Relaxed structures: NaNbO3

Films of NaNbO3 with (11-20) faces were cut to different thicknesses. Each has the bulk's composition, and bare surfaces. The in-plane lattice was held at the bulk's, and all atoms relaxed.

The (11-20) surface of NaNbO3 (R3c), 8.2 Å film, relaxed in PBEsol (VASP):
30
Lattice="7.8119 0.0009 0 -0.0986 5.5575 0 0 0 20.9085" pbc="T T F"
O 3.733 2.038 6.099
O 0.065 4.421 7.031
Na 2.107 0.11 7.265
Na 5.982 0.049 7.5
O 5.96 2.475 7.691
Nb 3.958 2.671 7.72
O 1.866 2.434 7.956
Nb 0.026 2.936 8.021
O 3.885 4.502 8.208
O 7.719 0.905 8.99
O 4.004 1.435 9.236
O 7.716 3.589 9.766
Na 1.939 2.445 10.41
O 1.863 5.271 10.354
Nb 3.798 5.466 10.392
Na 5.845 2.446 10.498
Nb 7.704 5.467 10.517
O 5.769 5.272 10.554
O 3.81 3.589 11.143
O 0.098 1.434 11.673
O 3.813 0.905 11.919
O -0.021 4.502 12.701
Nb 3.931 2.936 12.888
O 5.772 2.435 12.953
O 2.054 2.475 13.217
Nb 0.052 2.67 13.188
Na 2.076 0.049 13.408
Na 6.013 0.111 13.643
O 3.971 4.421 13.878
O 7.639 2.039 14.81
